Relaxed structures: PbCd3SeTe3

One point defect at a time was put into PbCd3SeTe3: Te-on-Se antisite; Se-on-Te antisite (next to 3 Cd and 1 Pb); Pb vacancy. The perfect cell has 32 atoms. Its lattice was held, and the atoms relaxed.

A neutral Te-on-Se antisite in PbCd3SeTe3 (Pmm2), 32-atom cell, relaxed in HSE06:
{"group": "Fmm2", "cell": {"a": 18.505, "b": 18.86, "c": 13.403}, "sites": [["Cd", "8d", 0.1264, 0, 0.1228], ["Cd", "8d", 0.1318, 0, 0.622], ["Cd", "16e", 0.1274, 0.2495, 0.1226], ["Cd", "16e", 0.2483, 0.1254, 0.8705], ["Pb", "8c", 0, 0.1232, 0.8942], ["Pb", "8c", 0, 0.1357, 0.3836], ["Se", "4a", 0, 0, 0.0263], ["Se", "8c", 0, 0.245, 0.0279], ["Te", "4a", 0, 0, 0.5109], ["Te", "8b", 0.25, 0.25, 0.4922], ["Te", "8d", 0.2472, 0, 0.9908], ["Te", "16e", 0.1283, 0.1251, 0.7404], ["Te", "16e", 0.1318, 0.1245, 0.2404]]}

A neutral Te-on-Se antisite in PbCd3SeTe3 (Pmm2), 32-atom cell, relaxed in PBEsol:
{"group": "Fmm2", "cell": {"a": 18.288, "b": 18.657, "c": 13.255}, "sites": [["Cd", "8d", 0.1273, 0, 0.1232], ["Cd", "8d", 0.1318, 0, 0.6209], ["Cd", "16e", 0.1283, 0.2496, 0.1228], ["Cd", "16e", 0.2474, 0.1254, 0.8701], ["Pb", "8c", 0, 0.1229, 0.8954], ["Pb", "8c", 0, 0.137, 0.3838], ["Se", "4a", 0, 0, 0.0286], ["Se", "8c", 0, 0.2448, 0.0299], ["Te", "4a", 0, 0, 0.5097], ["Te", "8b", 0.25, 0.25, 0.4915], ["Te", "8d", 0.247, 0, 0.99], ["Te", "16e", 0.1274, 0.1248, 0.7397], ["Te", "16e", 0.1323, 0.1246, 0.2404]]}

A neutral Te-on-Se antisite in PbCd3SeTe3 (Pmm2), 32-atom cell, relaxed in r2SCAN:
{"group": "Fmm2", "cell": {"a": 18.474, "b": 18.834, "c": 13.399}, "sites": [["Cd", "8d", 0.1269, 0, 0.1231], ["Cd", "8d", 0.1315, 0, 0.621], ["Cd", "16e", 0.1279, 0.2495, 0.1228], ["Cd", "16e", 0.2477, 0.1253, 0.87], ["Pb", "8c", 0, 0.1229, 0.8954], ["Pb", "8c", 0, 0.1372, 0.3837], ["Se", "4a", 0, 0, 0.0281], ["Se", "8c", 0, 0.2444, 0.0298], ["Te", "4a", 0, 0, 0.5088], ["Te", "8b", 0.25, 0.25, 0.4915], ["Te", "8d", 0.247, 0, 0.9903], ["Te", "16e", 0.1276, 0.1249, 0.74], ["Te", "16e", 0.132, 0.1245, 0.2405]]}

A neutral Se-on-Te antisite (next to 3 Cd and 1 Pb) in PbCd3SeTe3 (Pmm2), 32-atom cell, relaxed in HSE06:
32
Lattice="0 9.2526 6.7016 0 -9.2526 6.7016 9.43 0 6.7016" pbc="T T T"
Te 0 -2.397 1.814
Te 0 2.403 1.822
Cd 2.379 -2.319 3.404
Cd 2.357 2.341 3.421
Se 2.327 0.008 4.777
Te 2.333 -4.612 5.148
Te 2.361 4.649 5.126
Pb 4.747 0.022 6.446
Pb 0 -0.19 6.572
Cd 4.707 -4.605 6.775
Cd 0 4.627 6.755
Cd 4.723 4.648 6.775
Cd 0 -4.557 6.863
Te 0 2.337 8.428
Te 4.722 -6.856 8.514
Se 0 -2.471 8.546
Te 4.672 -2.349 8.499
Te 4.708 2.397 8.514
Te 4.758 6.904 8.499
Cd 2.239 -2.361 10.027
Cd 7.106 -6.906 10.088
Cd 7.051 -2.319 10.106
Cd 2.324 2.346 10.088
Cd 7.073 2.341 10.123
Se 2.304 -0.022 11.368
Se 7.103 0.008 11.478
Te 7.097 -4.612 11.85
Te 7.069 4.649 11.827
Pb 4.683 0.022 13.148
Pb 0 0.004 13.165
Cd 7.191 -2.361 16.729
Se 7.126 -0.022 18.069

A neutral Se-on-Te antisite (next to 3 Cd and 1 Pb) in PbCd3SeTe3 (Pmm2), 32-atom cell, relaxed in PBEsol:
32
Lattice="0 9.144 6.6275 0 -9.144 6.6275 9.3283 0 6.6275" pbc="T T T"
Te 0 -2.368 1.803
Te 0 2.364 1.802
Cd 2.357 -2.298 3.369
Cd 2.333 2.324 3.382
Se 2.299 0.011 4.712
Te 2.307 -4.557 5.098
Te 2.337 4.594 5.078
Pb 4.698 0.028 6.364
Pb 0 -0.207 6.497
Cd 4.656 -4.548 6.706
Cd 0 4.575 6.684
Cd 4.673 4.596 6.706
Cd 0 -4.509 6.788
Te 0 2.302 8.332
Te 4.674 -6.774 8.426
Te 4.621 -2.313 8.409
Te 4.654 2.37 8.426
Te 4.707 6.831 8.409
Se 0 -2.451 8.461
Cd 2.218 -2.346 9.919
Cd 7.035 -6.812 9.978
Cd 6.971 -2.298 9.996
Cd 2.294 2.332 9.978
Cd 6.995 2.324 10.01
Se 2.283 -0.022 11.224
Se 7.03 0.011 11.34
Te 7.021 -4.557 11.726
Te 6.992 4.594 11.705
Pb 0 -0.003 13.012
Pb 4.631 0.028 12.992
Cd 7.11 -2.346 16.546
Se 7.045 -0.022 17.852

A neutral Se-on-Te antisite (next to 3 Cd and 1 Pb) in PbCd3SeTe3 (Pmm2), 32-atom cell, relaxed in r2SCAN:
32
Lattice="0 9.237 6.6997 0 -9.237 6.6997 9.4168 0 6.6997" pbc="T T T"
Te 0 -2.396 1.822
Te 0 2.39 1.825
Cd 2.38 -2.315 3.406
Cd 2.354 2.344 3.424
Se 2.325 0.011 4.77
Te 2.36 4.644 5.132
Te 2.327 -4.604 5.152
Pb 4.747 0.03 6.432
Pb 0 -0.217 6.563
Cd 4.698 -4.594 6.781
Cd 0 4.619 6.757
Cd 4.719 4.643 6.781
Cd 0 -4.554 6.868
Te 0 2.317 8.412
Te 4.717 -6.843 8.517
Te 4.663 -2.334 8.496
Te 4.7 2.394 8.517
Te 4.753 6.903 8.496
Se 0 -2.479 8.556
Cd 2.236 -2.363 10.026
Cd 7.103 -6.887 10.083
Cd 7.037 -2.315 10.106
Cd 2.314 2.35 10.083
Cd 7.063 2.344 10.123
Se 2.296 -0.02 11.348
Se 7.092 0.011 11.469
Te 7.057 4.644 11.832
Te 7.09 -4.604 11.852
Pb 4.67 0.03 13.131
Pb 0 -0.003 13.155
Cd 7.18 -2.363 16.726
Se 7.121 -0.02 18.048

A neutral Pb vacancy in PbCd3SeTe3 (Pmm2), 32-atom cell, relaxed in HSE06:
{"group": "Fmm2", "cell": {"a": 18.505, "b": 18.86, "c": 13.403}, "sites": [["Cd", "8b", 0.25, 0.25, 0.4923], ["Cd", "8d", 0.2297, 0, 0.4909], ["Cd", "16e", 0.1218, 0.1125, 0.7531], ["Cd", "16e", 0.1251, 0.1236, 0.2397], ["Pb", "4a", 0, 0, 0.0312], ["Pb", "8c", 0, 0.2279, 0.5132], ["Se", "8c", 0, 0.0642, 0.6517], ["Se", "8c", 0, 0.1442, 0.1283], ["Te", "8d", 0.1116, 0, 0.3587], ["Te", "8d", 0.1334, 0, 0.8905], ["Te", "16e", 0.1228, 0.2461, 0.8639], ["Te", "16e", 0.2431, 0.1253, 0.6181]]}

A neutral Pb vacancy in PbCd3SeTe3 (Pmm2), 32-atom cell, relaxed in PBEsol:
{"group": "Fmm2", "cell": {"a": 18.288, "b": 18.657, "c": 13.255}, "sites": [["Cd", "8b", 0.25, 0.25, 0.4933], ["Cd", "8d", 0.2307, 0, 0.4904], ["Cd", "16e", 0.1182, 0.114, 0.7505], ["Cd", "16e", 0.125, 0.1233, 0.2411], ["Pb", "4a", 0, 0, 0.0329], ["Pb", "8c", 0, 0.224, 0.518], ["Se", "8c", 0, 0.0675, 0.6407], ["Se", "8c", 0, 0.1451, 0.1294], ["Te", "8d", 0.1091, 0, 0.362], ["Te", "8d", 0.1319, 0, 0.8878], ["Te", "16e", 0.1223, 0.247, 0.8655], ["Te", "16e", 0.2431, 0.1252, 0.6193]]}

A neutral Pb vacancy in PbCd3SeTe3 (Pmm2), 32-atom cell, relaxed in r2SCAN:
{"group": "Fmm2", "cell": {"a": 18.474, "b": 18.834, "c": 13.399}, "sites": [["Cd", "8b", 0.25, 0.25, 0.4924], ["Cd", "8d", 0.2298, 0, 0.4908], ["Cd", "16e", 0.1202, 0.1127, 0.7525], ["Cd", "16e", 0.1251, 0.1237, 0.2397], ["Pb", "4a", 0, 0, 0.0339], ["Pb", "8c", 0, 0.2257, 0.5147], ["Se", "8c", 0, 0.0652, 0.6474], ["Se", "8c", 0, 0.1455, 0.1286], ["Te", "8d", 0.111, 0, 0.3592], ["Te", "8d", 0.1324, 0, 0.8908], ["Te", "16e", 0.1226, 0.2463, 0.8643], ["Te", "16e", 0.2426, 0.1253, 0.6185]]}
